CdSr2O3 (C2/c)

CdSr2O3 was derived from BaSr2O3 (Immm) by rearranging the Sr and Ba atoms into a pattern of space group Imm2, then replacing Ba by Cd, then rearranging the Sr and Cd atoms into a pattern of space group C2/c.

How was it computed?
Structure relaxed by HSE06 in our DFT code. Also run on that structure: the hybrid DD-RSH-CAM+SOC (our DFT code). Relaxed separately: r2SCAN (our DFT code).

Computing times, on virtual CPUs of a shared AMD EPYC server
Method | k-points | One run
HSE06 (our DFT code) | 5×5×4 | 2.8 min on 2 CPUs
HSE06 (VASP) | 3×3×3 | not given
r2SCAN (our DFT code) | 5×5×4 | 83 s on 1 CPU
TASK (VASP) | 5×5×4 | not given
DD-RSH-CAM+SOC (our DFT code) | 3×3×2 | 6.3 min on 2 CPUs
One run is the wall time to compute the 12-atom cell from scratch, at fixed geometry with those k-points, plus any analysis of its bands, orbitals and charges, which differs between methods. One run of DD-RSH-CAM+SOC (our DFT code) leaves out the run for its permittivity. Semilocal runs correct the energies, forces and stresses of HSE06 (VASP) for a coarse k-mesh, and a single run's time leaves them out.

DD-RSH-CAM is a range-separated dielectric-dependent hybrid on PBE, with full exact exchange at short range and a share 1/ε∞ at long range. Its range is here the published mean, and isn't fitted. By the cell's electronic permittivity in r2SCAN, 1/ε∞ is 24.2%.

What does the calculation predict?
Property | HSE06 | r2SCAN | DD-RSH-CAM+SOC
Band gap (eV) | 3.18 | 2.35 | 4.36
Formation energy (eV/atom) | −2.175 | −2.387 | n/a
Volume per atom (Å³) | 15.64 | 15.69 | n/a
Harmonic-mean electron mass (m_e) | n/a | 0.316 | n/a

In HSE06 the gap is indirect; the conduction edge is mainly Cd s and O s.

What is known of its stability?
At 0 K, PBEsol in our DFT code finds it unstable, with imaginary vibration at the zone centre (down to 51i cm⁻¹).

Where are the atoms?
{"space_group": "C2/c (No. 15)", "abc_angstrom": [6.083, 10.671, 6.103], "angles": [90, 108.59, 90], "sites": [["O", "8f", 0.2367, 0.5794, 0.007], ["O", "4c", 0.25, 0.25, 0], ["Sr", "4e", 0, 0.2537, 0.25], ["Sr", "4e", 0, 0.0847, 0.75], ["Cd", "4e", 0, 0.5783, 0.25]]}

Sr has 6 O at 2.47 to 2.59 Å; Cd has 6 O at 2.37 to 2.55 Å.